Relaxed structures: La2PbS4

In La2PbS4, one Pb atom in 4 was replaced by Au or Bi. All runs used one cell of 28 atoms, in which the atoms and the lattice relaxed.

La2PbS4 (I-42d), relaxed in PBEsol (VASP):
{"group": "I-42d", "cell": {"a": 8.685, "c": 8.643}, "sites": [["La", "8d", 0.1349, 0.75, 0.125], ["Pb", "4b", 0, 0, 0.5], ["S", "16e", 0.0764, 0.671, 0.4442]]}

Au substituting for Pb in La2PbS4 (I-42d), 1 in 4, relaxed in PBEsol (VASP):
28
Lattice="0 0 8.7342 -8.6421 -0.1237 0 -0.1237 -8.6421 0" pbc="T T T"
S -1.531 -5.15 0.553
S -7.239 -3.623 0.553
La -7.362 -6.457 1.052
La -1.408 -2.316 1.052
S -2.055 -8.275 1.851
S -6.715 -0.498 1.851
Au -4.323 -0.066 2.025
S -4.91 -5.87 2.567
S -3.86 -2.904 2.567
La -2.215 -5.635 3.313
La -6.555 -3.138 3.313
S -8.014 -5.969 3.822
S -0.756 -2.805 3.822
Pb -0.002 -0.004 4.526
S -2.923 -7.998 4.999
S -5.848 -0.775 4.999
La -5.535 -6.62 5.347
La -3.235 -2.153 5.347
S -2.875 -4.977 6.038
S -5.895 -3.796 6.038
Pb -0.064 -4.325 6.512
S -8.108 -7.276 7.082
S -0.662 -1.497 7.082
La -2.28 -7.567 7.733
La -6.49 -1.206 7.733
S -5.079 -7.161 8.093
S -3.691 -1.612 8.093
Pb -4.385 -4.387 8.547
